Relaxed structures: TiRh

A uniaxial stress strained TiRh along [001]. Positive strain is tensile. The atoms and the rest of the lattice relaxed, so that the only stress is the imposed one.

TiRh (P4/mmm), unstable to distortion according to a learned potential, relaxed in LDA (Quantum ESPRESSO):
{"group": "P4/mmm", "cell": {"a": 2.901, "c": 3.345}, "sites": [["Rh", "1d", 0.5, 0.5, 0.5], ["Ti", "1a", 0, 0, 0]]}

TiRh (P4/mmm), unstable to distortion according to a learned potential, relaxed in TM (VASP):
{"group": "P4/mmm", "cell": {"a": 2.943, "c": 3.392}, "sites": [["Rh", "1d", 0.5, 0.5, 0.5], ["Ti", "1a", 0, 0, 0]]}

TiRh (P4/mmm), -3% uniaxial strain along [001], relaxed in r2SCAN (VASP):
{"group": "P4/mmm", "cell": {"a": 2.989, "c": 3.292}, "sites": [["Rh", "1d", 0.5, 0.5, 0.5], ["Ti", "1a", 0, 0, 0]]}

TiRh (P4/mmm), -3% uniaxial strain along [001], relaxed in PBEsol (VASP):
{"group": "P4/mmm", "cell": {"a": 2.964, "c": 3.27}, "sites": [["Rh", "1d", 0.5, 0.5, 0.5], ["Ti", "1a", 0, 0, 0]]}

TiRh (P4/mmm), -3% uniaxial strain along [001], relaxed in LDA (Quantum ESPRESSO):
{"group": "P4/mmm", "cell": {"a": 2.94, "c": 3.244}, "sites": [["Rh", "1d", 0.5, 0.5, 0.5], ["Ti", "1a", 0, 0, 0]]}

TiRh (P4/mmm), -3% uniaxial strain along [001], relaxed in TM (VASP):
{"group": "P4/mmm", "cell": {"a": 2.983, "c": 3.289}, "sites": [["Rh", "1d", 0.5, 0.5, 0.5], ["Ti", "1a", 0, 0, 0]]}

TiRh (P4/mmm), -1.5% uniaxial strain along [001], relaxed in r2SCAN (VASP):
{"group": "P4/mmm", "cell": {"a": 2.97, "c": 3.342}, "sites": [["Rh", "1d", 0.5, 0.5, 0.5], ["Ti", "1a", 0, 0, 0]]}

TiRh (P4/mmm), -1.5% uniaxial strain along [001], relaxed in PBEsol (VASP):
{"group": "P4/mmm", "cell": {"a": 2.943, "c": 3.321}, "sites": [["Rh", "1d", 0.5, 0.5, 0.5], ["Ti", "1a", 0, 0, 0]]}

TiRh (P4/mmm), -1.5% uniaxial strain along [001], relaxed in LDA (Quantum ESPRESSO):
{"group": "P4/mmm", "cell": {"a": 2.919, "c": 3.294}, "sites": [["Rh", "1d", 0.5, 0.5, 0.5], ["Ti", "1a", 0, 0, 0]]}

TiRh (P4/mmm), -1.5% uniaxial strain along [001], relaxed in TM (VASP):
{"group": "P4/mmm", "cell": {"a": 2.962, "c": 3.34}, "sites": [["Rh", "1d", 0.5, 0.5, 0.5], ["Ti", "1a", 0, 0, 0]]}

TiRh (P4/mmm), +1.5% uniaxial strain along [001], relaxed in r2SCAN (VASP):
{"group": "P4/mmm", "cell": {"a": 2.934, "c": 3.444}, "sites": [["Rh", "1d", 0.5, 0.5, 0.5], ["Ti", "1a", 0, 0, 0]]}

TiRh (P4/mmm), +1.5% uniaxial strain along [001], relaxed in PBEsol (VASP):
{"group": "P4/mmm", "cell": {"a": 2.908, "c": 3.422}, "sites": [["Rh", "1d", 0.5, 0.5, 0.5], ["Ti", "1a", 0, 0, 0]]}

TiRh (P4/mmm), +1.5% uniaxial strain along [001], relaxed in LDA (Quantum ESPRESSO):
{"group": "P4/mmm", "cell": {"a": 2.885, "c": 3.395}, "sites": [["Rh", "1d", 0.5, 0.5, 0.5], ["Ti", "1a", 0, 0, 0]]}

TiRh (P4/mmm), +1.5% uniaxial strain along [001], relaxed in TM (VASP):
{"group": "P4/mmm", "cell": {"a": 2.927, "c": 3.442}, "sites": [["Rh", "1d", 0.5, 0.5, 0.5], ["Ti", "1a", 0, 0, 0]]}

TiRh (P4/mmm), +3% uniaxial strain along [001], relaxed in r2SCAN (VASP):
{"group": "P4/mmm", "cell": {"a": 2.919, "c": 3.495}, "sites": [["Rh", "1d", 0.5, 0.5, 0.5], ["Ti", "1a", 0, 0, 0]]}

TiRh (P4/mmm), +3% uniaxial strain along [001], relaxed in PBEsol (VASP):
{"group": "P4/mmm", "cell": {"a": 2.892, "c": 3.473}, "sites": [["Rh", "1d", 0.5, 0.5, 0.5], ["Ti", "1a", 0, 0, 0]]}

TiRh (P4/mmm), +3% uniaxial strain along [001], relaxed in LDA (Quantum ESPRESSO):
{"group": "P4/mmm", "cell": {"a": 2.869, "c": 3.445}, "sites": [["Rh", "1d", 0.5, 0.5, 0.5], ["Ti", "1a", 0, 0, 0]]}

TiRh (P4/mmm), +3% uniaxial strain along [001], relaxed in TM (VASP):
{"group": "P4/mmm", "cell": {"a": 2.912, "c": 3.493}, "sites": [["Rh", "1d", 0.5, 0.5, 0.5], ["Ti", "1a", 0, 0, 0]]}

TiRh (P4/mmm), +3% uniaxial strain along [001], other dimensions held, relaxed in r2SCAN (VASP):
{"group": "P4/mmm", "cell": {"a": 2.95, "c": 3.495}, "sites": [["Rh", "1d", 0.5, 0.5, 0.5], ["Ti", "1a", 0, 0, 0]]}

TiRh (P4/mmm), +3% uniaxial strain along [001], other dimensions held, relaxed in PBEsol (VASP):
{"group": "P4/mmm", "cell": {"a": 2.924, "c": 3.473}, "sites": [["Rh", "1d", 0.5, 0.5, 0.5], ["Ti", "1a", 0, 0, 0]]}

TiRh (P4/mmm), +3% uniaxial strain along [001], other dimensions held, relaxed in LDA (Quantum ESPRESSO):
{"group": "P4/mmm", "cell": {"a": 2.902, "c": 3.445}, "sites": [["Rh", "1d", 0.5, 0.5, 0.5], ["Ti", "1a", 0, 0, 0]]}

TiRh (P4/mmm), +3% uniaxial strain along [001], other dimensions held, relaxed in TM (VASP):
{"group": "P4/mmm", "cell": {"a": 2.942, "c": 3.493}, "sites": [["Rh", "1d", 0.5, 0.5, 0.5], ["Ti", "1a", 0, 0, 0]]}
